Computed properties of TaNb2Ga (P4/mmm)

This crystal was modelled from TaV2Ga (P4/mmm) by replacing V by Nb.

How was it computed?
Our DFT code relaxed the cell in r2SCAN, with our DFT code's soft PAW datasets, plane waves to 500 eV, Gaussian smearing of 0.1 eV. A copy was also relaxed with the hybrid HSE06 (our DFT code).

Computing times, on virtual CPUs of a shared AMD EPYC server
Method | k-points | One run
r2SCAN (our DFT code) | 11×11×6 | 27 s on 1 CPU
MS-PBEl (VASP) | 11×11×6 | not given
r2SCAN+rVV10 (VASP) | 11×11×6 | not given
HSE06 (our DFT code) | 9×9×5 | 39 s on 2 CPUs
PBEsol+DMFT (w2dynamics) | 16×16×10 | not given
One run is the wall time to compute the 4-atom cell from scratch, at fixed geometry with those k-points, plus any analysis of its bands, orbitals and charges, which differs between methods. DMFT's k-points and times are for primitive cells, which can have fewer atoms, and one run covers its bands and all the iterations of its loop.

The plasma energy is the unscreened one, from the bands' slopes on the Fermi surface, which was sampled on a fine grid of its own, and not on the k-mesh. It is not the plasmon's energy, which is shifted by transitions between bands. Among metals that have been measured, Drude fits to optical data mostly come within 10% of such values for simple and noble metals. They are up to about 40% lower for transition metals and their compounds, and lower still for strongly correlated ones. The mean over directions is a root mean square. Spin-orbit coupling can matter with Ta: in tests on metals with 5d elements, it lowered the plasma energy by 5% typically and 17% at most. The resistivity is only the part that phonons cause in a perfect, ordered crystal, by the Boltzmann equation with harmonic phonons and no thermal expansion. In tests, half of 74 compounds measured 1.1 to 2 times r2SCAN's value, or 1.2 to 2.1 times PBEsol's, in part from their defects. A quarter measured more, carbides often several times as much, and a few about a third less than was computed. Spin-orbit coupling is left out, and can matter with Ta: in tests with Ta, W, Re, Ir and Pt, leaving it out put the resistivity 4 to 36% low. The mean over directions is the inverse of the mean conductivity, and is near a polycrystal's value. HSE06 tends to make a metal's bands too wide and its moments too large, so a GGA is often nearer to measurement.

What does the calculation predict?
Formation energy (eV/atom): r2SCAN gives −0.239, HSE06 gives −0.266
Volume per atom (Å³): r2SCAN gives 17.16, HSE06 gives 17.09
Resistivity from phonons at 300 K (mean over directions), in μΩ cm: r2SCAN gives 21.6
Drude plasma energy (mean over directions), in eV: r2SCAN gives 3.76

It has no band gap in r2SCAN, and the states at the Fermi level are mainly Nb d. It has none in HSE06 either. Dynamical mean-field theory (PBEsol+DMFT in w2dynamics; U = 3 eV and J = 0.48 eV on Nb d) describes the paramagnet at 600 K. Such results depend on U and J. The paramagnet is a Fermi liquid. It has a mass enhancement of 1.1 and no large unscreened d moment.

What is known of its stability?
At 0 K, r2SCAN finds no imaginary vibration in a supercell of 128 atoms.

Where are the atoms?
The crystal is tetragonal (P4/mmm). Its primitive cell in JSON:
{"lattice_angstrom": [[3.3894, 0.0, 0.0], [0.0, 3.3894, 0.0], [0.0, 0.0, 5.9765]], "species": ["Nb", "Nb", "Ga", "Ta"], "fractional": [[0.5, 0.5, 0.2609], [0.5, 0.5, 0.7391], [0.0, 0.0, 0.5], [0.0, 0.0, 0.0]]}